Relaxed structures: TiSn3S8

In TiSn3S8, one Sn atom in 12 was replaced by Ga, Nb or Sb. All runs used one cell of 48 atoms, in which the atoms and the lattice relaxed.

Nb substituting for Sn in TiSn3S8 (R-3m), 1 in 12, relaxed in PBE:
48
Lattice="-7.4213 -4.348 5.8177 7.4984 -4.3268 5.9315 0.0569 8.5965 5.8169" pbc="T T T"
S 1.868 -1.076 1.53
Ti 3.48 -1.916 3.087
S -1.704 3.241 4.239
S 5.374 -3.095 4.338
S 1.892 -3.077 4.479
S 0.172 -0.103 4.502
S 3.616 -0.068 4.495
Sn -1.865 -1.059 5.742
Sn -3.692 -4.34 5.844
Sn 0.01 2.125 5.776
Nb 1.859 -1.222 6.185
S -3.684 -2.141 7.251
S 1.857 0.915 7.343
S -3.641 4.344 7.306
S 0.028 4.255 7.254
S -2.01 -5.462 7.436
S 0.091 -2.095 7.403
S 3.722 -2.12 7.357
S -1.655 0.924 7.401
S 3.694 4.462 7.45
S 5.781 0.966 7.46
Ti -7.224 -0.18 8.691
Ti -3.52 6.332 8.678
Ti 0.125 0.103 8.871
S -5.561 -1.122 10.117
S -7.339 1.934 10.08
S -5.358 5.383 10.082
S -1.82 5.389 10.122
S 3.814 -4.458 10.157
S 0.098 -4.344 10.237
S 1.828 -1.061 10.235
S -1.669 -1.046 10.184
S 0.091 2.037 10.2
S -3.617 2.088 10.214
S 3.818 2.058 10.241
Sn -1.772 -5.39 11.69
Sn 1.965 -5.432 11.673
Sn 0.044 -2.196 11.743
Sn -5.502 1.026 11.665
Sn 5.709 1.011 11.675
Sn 3.814 4.212 11.698
Sn -1.853 1.005 11.781
Sn 1.961 1.017 11.756
S 0.094 -6.445 13.19
S 1.876 -3.34 13.224
S 0.062 -0.02 13.202
S 5.632 3.117 13.21
S 2.111 3.097 13.276

Sb substituting for Sn in TiSn3S8 (R-3m), 1 in 12, relaxed in PBE:
{"group": "C2/m", "cell": {"a": 14.569, "b": 14.898, "c": 10.456, "beta": 92.16}, "sites": [["S", "4i", 0.0008, 0, 0.7539], ["S", "4i", 0.0025, 0.5, 0.2492], ["S", "4i", 0.2476, 0, 0.2558], ["S", "4i", 0.2498, 0.5, 0.2676], ["S", "8j", 0.0012, 0.2527, 0.2365], ["S", "8j", 0.1173, 0.1361, 0.9991], ["S", "8j", 0.1216, 0.373, 0.0009], ["S", "8j", 0.1312, 0.381, 0.5027], ["S", "8j", 0.1317, 0.1169, 0.4962], ["S", "8j", 0.2485, 0.25, 0.25], ["Sb", "2c", 0, 0, 0.5], ["Sn", "2d", 0, 0.5, 0.5], ["Sn", "4e", 0.25, 0.25, 0], ["Sn", "8j", 0.1229, 0.1258, 0.2445], ["Sn", "8j", 0.1269, 0.3763, 0.2536], ["Ti", "4g", 0, 0.2657, 0], ["Ti", "4i", 0.247, 0.5, 0.5117]]}
